Relaxed structures: La2Cu3Al

One point defect at a time was put into La2Cu3Al: Cu-on-Al antisite; La-on-Al antisite; Cu vacancy. The perfect cell has 36 atoms. Its lattice was held, and the atoms relaxed.

A neutral Cu-on-Al antisite in La2Cu3Al (P63/mmc), 36-atom cell, relaxed in r2SCAN:
{"group": "R-3", "cell": {"a": 9.768, "c": 25.331}, "sites": [["Al", "3b", 0, 0, 0.5], ["Al", "6c", 0, 0, 0.168], ["Al", "6c", 0, 0, 0.3333], ["Cu", "3a", 0, 0, 0], ["Cu", "18f", 0, 0.8486, 0.9167], ["Cu", "18f", 0.003, 0.1567, 0.4163], ["Cu", "18f", 0.0032, 0.8456, 0.2507], ["La", "18f", 0, 0.3337, 0.8473], ["La", "18f", 0.0003, 0.3296, 0.9845]]}

A neutral Cu-on-Al antisite in La2Cu3Al (P63/mmc), 36-atom cell, relaxed in PBEsol:
{"group": "R-3", "cell": {"a": 9.615, "c": 25.097}, "sites": [["Al", "3b", 0, 0, 0.5], ["Al", "6c", 0, 0, 0.168], ["Al", "6c", 0, 0, 0.3333], ["Cu", "3a", 0, 0, 0], ["Cu", "18f", 0.0001, 0.155, 0.9165], ["Cu", "18f", 0.0023, 0.8421, 0.4162], ["Cu", "18f", 0.0023, 0.1612, 0.2507], ["La", "18f", 0.0001, 0.666, 0.8486], ["La", "18f", 0.0002, 0.6717, 0.9835]]}

A neutral La-on-Al antisite in La2Cu3Al (P63/mmc), 36-atom cell, relaxed in r2SCAN:
{"group": "R-3", "cell": {"a": 9.768, "c": 25.331}, "sites": [["Al", "3b", 0, 0, 0.5], ["Al", "6c", 0, 0, 0.1589], ["Al", "6c", 0, 0, 0.3333], ["Cu", "18f", 0.0005, 0.8481, 0.2477], ["Cu", "18f", 0.0008, 0.1551, 0.4171], ["Cu", "18f", 0.0024, 0.8023, 0.913], ["La", "3a", 0, 0, 0], ["La", "18f", 0.0016, 0.6597, 0.8129], ["La", "18f", 0.002, 0.3452, 0.9828]]}

A neutral La-on-Al antisite in La2Cu3Al (P63/mmc), 36-atom cell, relaxed in PBEsol:
{"group": "R-3", "cell": {"a": 9.615, "c": 25.097}, "sites": [["Al", "3b", 0, 0, 0.5], ["Al", "6c", 0, 0, 0.1601], ["Al", "6c", 0, 0, 0.3334], ["Cu", "18f", 0.0018, 0.1562, 0.248], ["Cu", "18f", 0.0021, 0.1979, 0.9126], ["Cu", "18f", 0.0022, 0.8434, 0.4171], ["La", "3a", 0, 0, 0], ["La", "18f", 0.0013, 0.3405, 0.8115], ["La", "18f", 0.0017, 0.6588, 0.9818]]}

A neutral Cu vacancy in La2Cu3Al (P63/mmc), 36-atom cell, relaxed in r2SCAN:
{"group": "C2", "cell": {"a": 16.919, "b": 9.768, "c": 10.154, "beta": 123.74}, "sites": [["Al", "4c", 0.083, 0.5794, 0.7493], ["Al", "4c", 0.0837, 0.0836, 0.2462], ["Al", "4c", 0.2472, 0.583, 0.2466], ["Cu", "2a", 0, 0.9231, 0], ["Cu", "4c", 0.0774, 0.5028, 0.5001], ["Cu", "4c", 0.0791, 0.1572, 0.999], ["Cu", "4c", 0.089, 0.6632, 0.9984], ["Cu", "4c", 0.1008, 0.02, 0.4997], ["Cu", "4c", 0.1682, 0.4263, 0.0011], ["Cu", "4c", 0.1713, 0.2463, 0.5003], ["Cu", "4c", 0.2459, 0.66, 0.9997], ["Cu", "4c", 0.2491, 0.5021, 0.5007], ["La", "4c", 0.0659, 0.416, 0.2008], ["La", "4c", 0.0682, 0.2479, 0.7037], ["La", "4c", 0.0917, 0.9148, 0.7749], ["La", "4c", 0.099, 0.7497, 0.2954], ["La", "4c", 0.2333, 0.9159, 0.1963], ["La", "4c", 0.2348, 0.749, 0.704]]}

A neutral Cu vacancy in La2Cu3Al (P63/mmc), 36-atom cell, relaxed in PBEsol:
{"group": "C2", "cell": {"a": 16.654, "b": 9.615, "c": 10.04, "beta": 123.57}, "sites": [["Al", "4c", 0.0827, 0.413, 0.2486], ["Al", "4c", 0.0835, 0.9171, 0.7457], ["Al", "4c", 0.247, 0.4167, 0.7463], ["Cu", "2b", 0, 0.7528, 0.5], ["Cu", "4c", 0.0794, 0.3324, 0.0001], ["Cu", "4c", 0.0812, 0.9931, 0.4993], ["Cu", "4c", 0.0867, 0.4984, 0.4983], ["Cu", "4c", 0.0985, 0.8528, 0.9996], ["Cu", "4c", 0.1683, 0.2558, 0.5014], ["Cu", "4c", 0.1704, 0.0826, 0.0002], ["Cu", "4c", 0.2472, 0.4951, 0.4993], ["Cu", "4c", 0.2483, 0.3348, 0.0006], ["La", "4c", 0.0648, 0.2495, 0.6974], ["La", "4c", 0.0674, 0.0815, 0.2011], ["La", "4c", 0.0925, 0.7479, 0.2773], ["La", "4c", 0.1, 0.5831, 0.7996], ["La", "4c", 0.2323, 0.7494, 0.6935], ["La", "4c", 0.233, 0.5825, 0.2]]}
